Relaxed structures: Fe7Co

In Fe7Co, every Fe atom was replaced by Mn, Ru or W. Each began in the structure of Fe7Co, and the atoms and the lattice relaxed within its symmetry.

Fe7Co (Im-3m), spin-polarized, relaxed in LAK (VASP):
{"group": "Im-3m", "cell": {"a": 5.838}, "sites": [["Co", "2a", 0, 0, 0], ["Fe", "6b", 0, 0, 0.5], ["Fe", "8c", 0.25, 0.25, 0.25]]}

Ru7Co (Im-3m), spin-polarized, unstable to distortion according to a learned potential, relaxed in PBE (GPAW):
{"group": "Im-3m", "cell": {"a": 6.061}, "sites": [["Co", "2a", 0, 0, 0], ["Ru", "6b", 0, 0, 0.5], ["Ru", "8c", 0.25, 0.25, 0.25]]}

Ru7Co (Im-3m), spin-polarized, unstable to distortion according to a learned potential, relaxed in PBEsol (VASP) (doubtful):
{"group": "Im-3m", "cell": {"a": 5.985}, "sites": [["Co", "2a", 0, 0, 0], ["Ru", "6b", 0, 0, 0.5], ["Ru", "8c", 0.25, 0.25, 0.25]]}

W7Co (Im-3m), spin-polarized, relaxed in PBEsol (VASP):
{"group": "Im-3m", "cell": {"a": 6.238}, "sites": [["Co", "2a", 0, 0, 0], ["W", "6b", 0, 0, 0.5], ["W", "8c", 0.25, 0.25, 0.25]]}

W7Co (Im-3m), spin-polarized, relaxed in LAK (VASP) (doubtful):
{"group": "Im-3m", "cell": {"a": 6.353}, "sites": [["Co", "2a", 0, 0, 0], ["W", "6b", 0, 0, 0.5], ["W", "8c", 0.25, 0.25, 0.25]]}

Ru7Co (Im-3m), held on the lattice of Fe7Co, spin-polarized, relaxed in PBE (GPAW):
{"group": "Im-3m", "cell": {"a": 5.698}, "sites": [["Co", "2a", 0, 0, 0], ["Ru", "6b", 0, 0, 0.5], ["Ru", "8c", 0.25, 0.25, 0.25]]}

Ru7Co (Im-3m), held on the lattice of Fe7Co, spin-polarized, relaxed in PBEsol (VASP) (doubtful):
{"group": "Im-3m", "cell": {"a": 5.592}, "sites": [["Co", "2a", 0, 0, 0], ["Ru", "6b", 0, 0, 0.5], ["Ru", "8c", 0.25, 0.25, 0.25]]}
